Relaxed structures: Be2Mg3Se2Te3

Biaxial strain was applied to Be2Mg3Se2Te3 in the (0001) plane. Positive strain is tensile. Indices refer to the conventional cell of the ordered crystal (R3m). The atoms and the rest of the lattice relaxed, so that the only stress is the imposed one.

Be2Mg3Se2Te3 (R3m), relaxed in HSE06 (VASP):
{"group": "R3m", "cell": {"a": 4.16, "c": 52.434}, "sites": [["Be", "3a", 0, 0, 0.8031], ["Be", "3a", 0, 0, 0.9994], ["Mg", "3a", 0, 0, 0.1972], ["Mg", "3a", 0, 0, 0.4004], ["Mg", "3a", 0, 0, 0.5965], ["Se", "3a", 0, 0, 0.1482], ["Se", "3a", 0, 0, 0.5478], ["Te", "3a", 0, 0, 0.3473], ["Te", "3a", 0, 0, 0.757], ["Te", "3a", 0, 0, 0.9531]]}

Be2Mg3Se2Te3 (R3m), relaxed in SCAN+rVV10 (VASP):
{"group": "R3m", "cell": {"a": 4.157, "c": 52.284}, "sites": [["Be", "3a", 0, 0, 0.0006], ["Be", "3a", 0, 0, 0.1969], ["Mg", "3a", 0, 0, 0.4036], ["Mg", "3a", 0, 0, 0.5995], ["Mg", "3a", 0, 0, 0.8028], ["Se", "3a", 0, 0, 0.4523], ["Se", "3a", 0, 0, 0.8517], ["Te", "3a", 0, 0, 0.047], ["Te", "3a", 0, 0, 0.243], ["Te", "3a", 0, 0, 0.6526]]}

Be2Mg3Se2Te3 (R3m), relaxed in r2SCAN+rVV10 (VASP):
{"group": "R3m", "cell": {"a": 4.159, "c": 52.339}, "sites": [["Be", "3a", 0, 0, 0.0007], ["Be", "3a", 0, 0, 0.1967], ["Mg", "3a", 0, 0, 0.4037], ["Mg", "3a", 0, 0, 0.5995], ["Mg", "3a", 0, 0, 0.8027], ["Se", "3a", 0, 0, 0.4523], ["Se", "3a", 0, 0, 0.8516], ["Te", "3a", 0, 0, 0.0471], ["Te", "3a", 0, 0, 0.243], ["Te", "3a", 0, 0, 0.6526]]}

Be2Mg3Se2Te3 (R3m), -2% biaxial strain in the (0001) plane, relaxed in HSE06 (VASP):
{"group": "R3m", "cell": {"a": 4.077, "c": 53.023}, "sites": [["Be", "3a", 0, 0, 0.803], ["Be", "3a", 0, 0, 0.9993], ["Mg", "3a", 0, 0, 0.1967], ["Mg", "3a", 0, 0, 0.4], ["Mg", "3a", 0, 0, 0.5962], ["Se", "3a", 0, 0, 0.1482], ["Se", "3a", 0, 0, 0.5481], ["Te", "3a", 0, 0, 0.3475], ["Te", "3a", 0, 0, 0.7574], ["Te", "3a", 0, 0, 0.9536]]}

Be2Mg3Se2Te3 (R3m), -2% biaxial strain in the (0001) plane, relaxed in PBEsol (VASP):
{"group": "R3m", "cell": {"a": 4.059, "c": 53.067}, "sites": [["Be", "3a", 0, 0, 0.0006], ["Be", "3a", 0, 0, 0.1969], ["Mg", "3a", 0, 0, 0.4039], ["Mg", "3a", 0, 0, 0.6002], ["Mg", "3a", 0, 0, 0.8036], ["Se", "3a", 0, 0, 0.4519], ["Se", "3a", 0, 0, 0.852], ["Te", "3a", 0, 0, 0.0461], ["Te", "3a", 0, 0, 0.2423], ["Te", "3a", 0, 0, 0.6526]]}

Be2Mg3Se2Te3 (R3m), -2% biaxial strain in the (0001) plane, relaxed in r2SCAN (VASP):
{"group": "R3m", "cell": {"a": 4.092, "c": 53.036}, "sites": [["Be", "3a", 0, 0, 0.0008], ["Be", "3a", 0, 0, 0.197], ["Mg", "3a", 0, 0, 0.4039], ["Mg", "3a", 0, 0, 0.5999], ["Mg", "3a", 0, 0, 0.8031], ["Se", "3a", 0, 0, 0.4519], ["Se", "3a", 0, 0, 0.8516], ["Te", "3a", 0, 0, 0.0467], ["Te", "3a", 0, 0, 0.2427], ["Te", "3a", 0, 0, 0.6524]]}

Be2Mg3Se2Te3 (R3m), -2% biaxial strain in the (0001) plane, relaxed in SCAN+rVV10 (VASP):
{"group": "R3m", "cell": {"a": 4.073, "c": 52.89}, "sites": [["Be", "3a", 0, 0, 0.0008], ["Be", "3a", 0, 0, 0.197], ["Mg", "3a", 0, 0, 0.4039], ["Mg", "3a", 0, 0, 0.6], ["Mg", "3a", 0, 0, 0.8032], ["Se", "3a", 0, 0, 0.4519], ["Se", "3a", 0, 0, 0.8516], ["Te", "3a", 0, 0, 0.0466], ["Te", "3a", 0, 0, 0.2426], ["Te", "3a", 0, 0, 0.6524]]}

Be2Mg3Se2Te3 (R3m), -2% biaxial strain in the (0001) plane, relaxed in r2SCAN+rVV10 (VASP):
{"group": "R3m", "cell": {"a": 4.076, "c": 52.95}, "sites": [["Be", "3a", 0, 0, 0.0008], ["Be", "3a", 0, 0, 0.1969], ["Mg", "3a", 0, 0, 0.404], ["Mg", "3a", 0, 0, 0.6], ["Mg", "3a", 0, 0, 0.8032], ["Se", "3a", 0, 0, 0.452], ["Se", "3a", 0, 0, 0.8516], ["Te", "3a", 0, 0, 0.0466], ["Te", "3a", 0, 0, 0.2426], ["Te", "3a", 0, 0, 0.6524]]}

Be2Mg3Se2Te3 (R3m), -1% biaxial strain in the (0001) plane, relaxed in HSE06 (VASP):
{"group": "R3m", "cell": {"a": 4.119, "c": 52.737}, "sites": [["Be", "3a", 0, 0, 0.803], ["Be", "3a", 0, 0, 0.9993], ["Mg", "3a", 0, 0, 0.1969], ["Mg", "3a", 0, 0, 0.4002], ["Mg", "3a", 0, 0, 0.5963], ["Se", "3a", 0, 0, 0.1482], ["Se", "3a", 0, 0, 0.548], ["Te", "3a", 0, 0, 0.3474], ["Te", "3a", 0, 0, 0.7572], ["Te", "3a", 0, 0, 0.9534]]}

Be2Mg3Se2Te3 (R3m), -1% biaxial strain in the (0001) plane, relaxed in PBEsol (VASP):
{"group": "R3m", "cell": {"a": 4.1, "c": 52.754}, "sites": [["Be", "3a", 0, 0, 0.0006], ["Be", "3a", 0, 0, 0.1968], ["Mg", "3a", 0, 0, 0.4037], ["Mg", "3a", 0, 0, 0.5999], ["Mg", "3a", 0, 0, 0.8033], ["Se", "3a", 0, 0, 0.452], ["Se", "3a", 0, 0, 0.8521], ["Te", "3a", 0, 0, 0.0463], ["Te", "3a", 0, 0, 0.2425], ["Te", "3a", 0, 0, 0.6527]]}

Be2Mg3Se2Te3 (R3m), -1% biaxial strain in the (0001) plane, relaxed in r2SCAN (VASP):
{"group": "R3m", "cell": {"a": 4.134, "c": 52.737}, "sites": [["Be", "3a", 0, 0, 0.0008], ["Be", "3a", 0, 0, 0.1969], ["Mg", "3a", 0, 0, 0.4038], ["Mg", "3a", 0, 0, 0.5997], ["Mg", "3a", 0, 0, 0.8029], ["Se", "3a", 0, 0, 0.4521], ["Se", "3a", 0, 0, 0.8516], ["Te", "3a", 0, 0, 0.0469], ["Te", "3a", 0, 0, 0.2429], ["Te", "3a", 0, 0, 0.6525]]}

Be2Mg3Se2Te3 (R3m), -1% biaxial strain in the (0001) plane, relaxed in SCAN+rVV10 (VASP):
{"group": "R3m", "cell": {"a": 4.115, "c": 52.588}, "sites": [["Be", "3a", 0, 0, 0.8031], ["Be", "3a", 0, 0, 0.9993], ["Mg", "3a", 0, 0, 0.197], ["Mg", "3a", 0, 0, 0.4003], ["Mg", "3a", 0, 0, 0.5962], ["Se", "3a", 0, 0, 0.1483], ["Se", "3a", 0, 0, 0.5479], ["Te", "3a", 0, 0, 0.3475], ["Te", "3a", 0, 0, 0.7572], ["Te", "3a", 0, 0, 0.9532]]}

Be2Mg3Se2Te3 (R3m), -1% biaxial strain in the (0001) plane, relaxed in r2SCAN+rVV10 (VASP):
{"group": "R3m", "cell": {"a": 4.118, "c": 52.646}, "sites": [["Be", "3a", 0, 0, 0.0007], ["Be", "3a", 0, 0, 0.1968], ["Mg", "3a", 0, 0, 0.4039], ["Mg", "3a", 0, 0, 0.5998], ["Mg", "3a", 0, 0, 0.8029], ["Se", "3a", 0, 0, 0.4521], ["Se", "3a", 0, 0, 0.8516], ["Te", "3a", 0, 0, 0.0469], ["Te", "3a", 0, 0, 0.2428], ["Te", "3a", 0, 0, 0.6525]]}

Be2Mg3Se2Te3 (R3m), +1% biaxial strain in the (0001) plane, relaxed in HSE06 (VASP):
{"group": "R3m", "cell": {"a": 4.202, "c": 52.107}, "sites": [["Be", "3a", 0, 0, 0.0006], ["Be", "3a", 0, 0, 0.1969], ["Mg", "3a", 0, 0, 0.4034], ["Mg", "3a", 0, 0, 0.5993], ["Mg", "3a", 0, 0, 0.8026], ["Se", "3a", 0, 0, 0.4524], ["Se", "3a", 0, 0, 0.8519], ["Te", "3a", 0, 0, 0.0471], ["Te", "3a", 0, 0, 0.2432], ["Te", "3a", 0, 0, 0.6528]]}

Be2Mg3Se2Te3 (R3m), +1% biaxial strain in the (0001) plane, relaxed in PBEsol (VASP):
{"group": "R3m", "cell": {"a": 4.183, "c": 52.119}, "sites": [["Be", "3a", 0, 0, 0.0004], ["Be", "3a", 0, 0, 0.1967], ["Mg", "3a", 0, 0, 0.4035], ["Mg", "3a", 0, 0, 0.5995], ["Mg", "3a", 0, 0, 0.8028], ["Se", "3a", 0, 0, 0.4524], ["Se", "3a", 0, 0, 0.8521], ["Te", "3a", 0, 0, 0.0468], ["Te", "3a", 0, 0, 0.2429], ["Te", "3a", 0, 0, 0.6529]]}

Be2Mg3Se2Te3 (R3m), +1% biaxial strain in the (0001) plane, relaxed in r2SCAN (VASP):
{"group": "R3m", "cell": {"a": 4.217, "c": 52.137}, "sites": [["Be", "3a", 0, 0, 0.8032], ["Be", "3a", 0, 0, 0.9993], ["Mg", "3a", 0, 0, 0.1976], ["Mg", "3a", 0, 0, 0.4008], ["Mg", "3a", 0, 0, 0.5965], ["Se", "3a", 0, 0, 0.1484], ["Se", "3a", 0, 0, 0.5476], ["Te", "3a", 0, 0, 0.3473], ["Te", "3a", 0, 0, 0.7567], ["Te", "3a", 0, 0, 0.9526]]}

Be2Mg3Se2Te3 (R3m), +1% biaxial strain in the (0001) plane, relaxed in SCAN+rVV10 (VASP):
{"group": "R3m", "cell": {"a": 4.198, "c": 51.978}, "sites": [["Be", "3a", 0, 0, 0.8032], ["Be", "3a", 0, 0, 0.9995], ["Mg", "3a", 0, 0, 0.1975], ["Mg", "3a", 0, 0, 0.4007], ["Mg", "3a", 0, 0, 0.5965], ["Se", "3a", 0, 0, 0.1482], ["Se", "3a", 0, 0, 0.5476], ["Te", "3a", 0, 0, 0.3473], ["Te", "3a", 0, 0, 0.7568], ["Te", "3a", 0, 0, 0.9527]]}

Be2Mg3Se2Te3 (R3m), +1% biaxial strain in the (0001) plane, relaxed in r2SCAN+rVV10 (VASP):
{"group": "R3m", "cell": {"a": 4.201, "c": 52.031}, "sites": [["Be", "3a", 0, 0, 0.8033], ["Be", "3a", 0, 0, 0.9994], ["Mg", "3a", 0, 0, 0.1976], ["Mg", "3a", 0, 0, 0.4007], ["Mg", "3a", 0, 0, 0.5964], ["Se", "3a", 0, 0, 0.1484], ["Se", "3a", 0, 0, 0.5475], ["Te", "3a", 0, 0, 0.3473], ["Te", "3a", 0, 0, 0.7568], ["Te", "3a", 0, 0, 0.9526]]}

Be2Mg3Se2Te3 (R3m), +2% biaxial strain in the (0001) plane, relaxed in HSE06 (VASP):
{"group": "R3m", "cell": {"a": 4.244, "c": 51.836}, "sites": [["Be", "3a", 0, 0, 0.8032], ["Be", "3a", 0, 0, 0.9995], ["Mg", "3a", 0, 0, 0.1977], ["Mg", "3a", 0, 0, 0.4009], ["Mg", "3a", 0, 0, 0.5968], ["Se", "3a", 0, 0, 0.1481], ["Se", "3a", 0, 0, 0.5475], ["Te", "3a", 0, 0, 0.3471], ["Te", "3a", 0, 0, 0.7566], ["Te", "3a", 0, 0, 0.9526]]}

Be2Mg3Se2Te3 (R3m), +2% biaxial strain in the (0001) plane, relaxed in PBEsol (VASP):
{"group": "R3m", "cell": {"a": 4.225, "c": 51.8}, "sites": [["Be", "3a", 0, 0, 0.8034], ["Be", "3a", 0, 0, 0.9996], ["Mg", "3a", 0, 0, 0.1975], ["Mg", "3a", 0, 0, 0.4008], ["Mg", "3a", 0, 0, 0.5967], ["Se", "3a", 0, 0, 0.1479], ["Se", "3a", 0, 0, 0.5474], ["Te", "3a", 0, 0, 0.347], ["Te", "3a", 0, 0, 0.7569], ["Te", "3a", 0, 0, 0.9529]]}

Be2Mg3Se2Te3 (R3m), +2% biaxial strain in the (0001) plane, relaxed in r2SCAN (VASP):
{"group": "R3m", "cell": {"a": 4.259, "c": 51.837}, "sites": [["Be", "3a", 0, 0, 0.0007], ["Be", "3a", 0, 0, 0.1968], ["Mg", "3a", 0, 0, 0.4033], ["Mg", "3a", 0, 0, 0.599], ["Mg", "3a", 0, 0, 0.8021], ["Se", "3a", 0, 0, 0.4526], ["Se", "3a", 0, 0, 0.8517], ["Te", "3a", 0, 0, 0.0477], ["Te", "3a", 0, 0, 0.2434], ["Te", "3a", 0, 0, 0.6528]]}

Be2Mg3Se2Te3 (R3m), +2% biaxial strain in the (0001) plane, relaxed in SCAN+rVV10 (VASP):
{"group": "R3m", "cell": {"a": 4.24, "c": 51.664}, "sites": [["Be", "3a", 0, 0, 0.8035], ["Be", "3a", 0, 0, 0.9992], ["Mg", "3a", 0, 0, 0.1979], ["Mg", "3a", 0, 0, 0.401], ["Mg", "3a", 0, 0, 0.5965], ["Se", "3a", 0, 0, 0.1484], ["Se", "3a", 0, 0, 0.5474], ["Te", "3a", 0, 0, 0.3471], ["Te", "3a", 0, 0, 0.7567], ["Te", "3a", 0, 0, 0.9522]]}

Be2Mg3Se2Te3 (R3m), +2% biaxial strain in the (0001) plane, relaxed in r2SCAN+rVV10 (VASP):
{"group": "R3m", "cell": {"a": 4.243, "c": 51.723}, "sites": [["Be", "3a", 0, 0, 0.0006], ["Be", "3a", 0, 0, 0.1966], ["Mg", "3a", 0, 0, 0.4034], ["Mg", "3a", 0, 0, 0.599], ["Mg", "3a", 0, 0, 0.8022], ["Se", "3a", 0, 0, 0.4526], ["Se", "3a", 0, 0, 0.8517], ["Te", "3a", 0, 0, 0.0477], ["Te", "3a", 0, 0, 0.2434], ["Te", "3a", 0, 0, 0.6528]]}

Be2Mg3Se2Te3 (R3m), +2% biaxial strain in the (0001) plane, other dimensions held, relaxed in HSE06 (VASP):
{"group": "R3m", "cell": {"a": 4.244, "c": 52.436}, "sites": [["Be", "3a", 0, 0, 0.803], ["Be", "3a", 0, 0, 0.9993], ["Mg", "3a", 0, 0, 0.1975], ["Mg", "3a", 0, 0, 0.4008], ["Mg", "3a", 0, 0, 0.5968], ["Se", "3a", 0, 0, 0.1482], ["Se", "3a", 0, 0, 0.5477], ["Te", "3a", 0, 0, 0.3472], ["Te", "3a", 0, 0, 0.7567], ["Te", "3a", 0, 0, 0.9528]]}

Be2Mg3Se2Te3 (R3m), +2% biaxial strain in the (0001) plane, other dimensions held, relaxed in PBEsol (VASP):
{"group": "R3m", "cell": {"a": 4.225, "c": 52.438}, "sites": [["Be", "3a", 0, 0, 0.8032], ["Be", "3a", 0, 0, 0.9995], ["Mg", "3a", 0, 0, 0.1973], ["Mg", "3a", 0, 0, 0.4007], ["Mg", "3a", 0, 0, 0.5967], ["Se", "3a", 0, 0, 0.148], ["Se", "3a", 0, 0, 0.5476], ["Te", "3a", 0, 0, 0.3471], ["Te", "3a", 0, 0, 0.757], ["Te", "3a", 0, 0, 0.953]]}

Be2Mg3Se2Te3 (R3m), +2% biaxial strain in the (0001) plane, other dimensions held, relaxed in r2SCAN (VASP):
{"group": "R3m", "cell": {"a": 4.259, "c": 52.441}, "sites": [["Be", "3a", 0, 0, 0.0008], ["Be", "3a", 0, 0, 0.197], ["Mg", "3a", 0, 0, 0.4033], ["Mg", "3a", 0, 0, 0.5991], ["Mg", "3a", 0, 0, 0.8023], ["Se", "3a", 0, 0, 0.4524], ["Se", "3a", 0, 0, 0.8516], ["Te", "3a", 0, 0, 0.0475], ["Te", "3a", 0, 0, 0.2434], ["Te", "3a", 0, 0, 0.6527]]}

Be2Mg3Se2Te3 (R3m), +2% biaxial strain in the (0001) plane, other dimensions held, relaxed in SCAN+rVV10 (VASP):
{"group": "R3m", "cell": {"a": 4.24, "c": 52.28}, "sites": [["Be", "3a", 0, 0, 0.803], ["Be", "3a", 0, 0, 0.9994], ["Mg", "3a", 0, 0, 0.1976], ["Mg", "3a", 0, 0, 0.4009], ["Mg", "3a", 0, 0, 0.5967], ["Se", "3a", 0, 0, 0.1483], ["Se", "3a", 0, 0, 0.5476], ["Te", "3a", 0, 0, 0.3473], ["Te", "3a", 0, 0, 0.7566], ["Te", "3a", 0, 0, 0.9526]]}

Be2Mg3Se2Te3 (R3m), +2% biaxial strain in the (0001) plane, other dimensions held, relaxed in r2SCAN+rVV10 (VASP):
{"group": "R3m", "cell": {"a": 4.243, "c": 52.34}, "sites": [["Be", "3a", 0, 0, 0.0007], ["Be", "3a", 0, 0, 0.1968], ["Mg", "3a", 0, 0, 0.4035], ["Mg", "3a", 0, 0, 0.5991], ["Mg", "3a", 0, 0, 0.8023], ["Se", "3a", 0, 0, 0.4524], ["Se", "3a", 0, 0, 0.8516], ["Te", "3a", 0, 0, 0.0475], ["Te", "3a", 0, 0, 0.2433], ["Te", "3a", 0, 0, 0.6527]]}
